Relaxed structures: Hf6C2B

The C and B atoms of Hf6C2B were arranged in different patterns on the sites that they share. All patterns used one cell of 18 atoms with 6 of these sites, and the atoms and the lattice relaxed.

Hf6C2B (P-31m), P-31m order with 67% unlike pairs, relaxed in r2SCAN (VASP):
{"group": "P-31m", "cell": {"a": 5.731, "c": 5.329}, "sites": [["B", "1a", 0, 0, 0], ["C", "2c", "1/3", "2/3", 0], ["Hf", "6k", 0, 0.3421, 0.238]]}

Hf6C2B (P-31m), P-31m order with 67% unlike pairs, relaxed in PBEsol (VASP):
{"group": "P-31m", "cell": {"a": 5.685, "c": 5.296}, "sites": [["B", "1a", 0, 0, 0], ["C", "2c", "1/3", "2/3", 0], ["Hf", "6k", 0, 0.3423, 0.2388]]}

Hf6C2B (P-31c), relaxed in PBEsol (VASP):
{"group": "P-31c", "cell": {"a": 5.684, "c": 10.594}, "sites": [["B", "2c", "1/3", "2/3", 0.25], ["C", "2a", 0, 0, 0.25], ["C", "2d", "1/3", "2/3", 0.75], ["Hf", "12i", 0.0081, 0.333, 0.8693]]}

Hf6C2B (P-31m), P-31m order with 33% unlike pairs, relaxed in r2SCAN (VASP):
{"group": "P-31m", "cell": {"a": 5.727, "c": 10.678}, "sites": [["B", "2d", "1/3", "2/3", 0.5], ["C", "1a", 0, 0, 0], ["C", "1b", 0, 0, 0.5], ["C", "2c", "1/3", "2/3", 0], ["Hf", "6k", 0, 0.3251, 0.6207], ["Hf", "6k", 0, 0.3329, 0.117]]}

Hf6C2B (P-31m), P-31m order with 33% unlike pairs, relaxed in PBEsol (VASP):
{"group": "P-31m", "cell": {"a": 5.681, "c": 10.612}, "sites": [["B", "2d", "1/3", "2/3", 0.5], ["C", "1a", 0, 0, 0], ["C", "1b", 0, 0, 0.5], ["C", "2c", "1/3", "2/3", 0], ["Hf", "6k", 0, 0.3246, 0.6212], ["Hf", "6k", 0, 0.333, 0.1172]]}
